Relaxed structures: Zn2SnSiO6

One point defect at a time was put into Zn2SnSiO6: Si vacancy; Sn vacancy; Si interstitial. The perfect cell has 40 atoms. Its lattice was held, and the atoms relaxed.

Zn2SnSiO6 (R3), relaxed in PBE (VASP):
{"group": "R3", "cell": {"a": 5.135, "c": 13.953}, "sites": [["O", "9b", 0.0199, 0.3831, 0.5762], ["O", "9b", 0.0529, 0.6675, 0.424], ["Si", "3a", 0, 0, 0.8432], ["Sn", "3a", 0, 0, 0.1533], ["Zn", "3a", 0, 0, 0.3726], ["Zn", "3a", 0, 0, 0.6305]]}

A neutral Sn vacancy in Zn2SnSiO6 (R3), 40-atom cell, spin-polarized, relaxed in PBE (VASP):
{"group": "R3", "cell": {"a": 10.269, "c": 13.953}, "sites": [["O", "9b", 0.0021, 0.1414, 0.7615], ["O", "9b", 0.004, 0.6441, 0.7574], ["O", "9b", 0.02, 0.3522, 0.2526], ["O", "9b", 0.0219, 0.1833, 0.1077], ["O", "9b", 0.0301, 0.8439, 0.2489], ["O", "9b", 0.1528, 0.4528, 0.0946], ["O", "9b", 0.1575, 0.1448, 0.9138], ["O", "9b", 0.1585, 0.6818, 0.2416], ["Si", "3a", 0, 0, 0.8483], ["Si", "9b", 0.0039, 0.496, 0.8483], ["Sn", "9b", 0.0013, 0.5032, 0.1544], ["Zn", "3a", 0, 0, 0.1781], ["Zn", "3a", 0, 0, 0.6369], ["Zn", "9b", 0.1655, 0.3433, 0.7095], ["Zn", "9b", 0.1695, 0.8255, 0.9709]]}

A neutral Si interstitial in Zn2SnSiO6 (R3), 40-atom cell, relaxed in PBE (VASP):
41
Lattice="-5.1346 2.9644 -4.6511 5.1346 2.9644 -4.6511 0 -5.9289 -4.6511" pbc="T T T"
Si -0.017 0 -12.789
Si 0.007 -0.054 -10.642
O 0.806 1.39 -10.41
O -1.601 0.087 -10.245
Zn -2.62 -1.576 -9.917
Zn 2.654 -1.515 -9.828
O 0.784 -1.115 -9.726
Zn 0.008 3.003 -9.658
O -0.741 4.658 -8.795
O -3.517 -2.739 -8.397
O 4.138 -1.604 -8.339
O 1.731 2.725 -8.177
O -0.899 -1.775 -8.006
O -3.229 0.047 -8.047
Zn 0.012 -0.013 -8.022
O 1.964 0.137 -7.979
O -1.048 1.613 -8.016
O 1.602 -2.917 -7.9
Si 2.583 1.537 -7.19
Si -0.01 -3.022 -7.109
Si -2.573 1.468 -7.128
Sn -2.578 -1.493 -6.821
Sn 2.557 -1.448 -6.763
Sn 0.005 3.067 -6.676
O -4.037 1.393 -6.052
O 3.234 2.814 -6.138
O -1.501 -3.008 -6.001
O -1.787 0.18 -5.988
O 3.392 0.208 -6
O 0.646 -4.255 -5.91
O 0.69 -1.716 -5.922
O 1.165 1.437 -5.928
O -1.968 2.619 -5.879
Zn 0.002 0.011 -5.12
Zn 2.416 1.436 -4.272
Zn 0.065 -2.843 -4.185
Zn -2.457 1.356 -4.246
O -1.012 -1.328 -3.501
O 1.696 -0.25 -3.452
O -0.576 1.541 -3.462
Sn 0.014 -0.058 -2.195
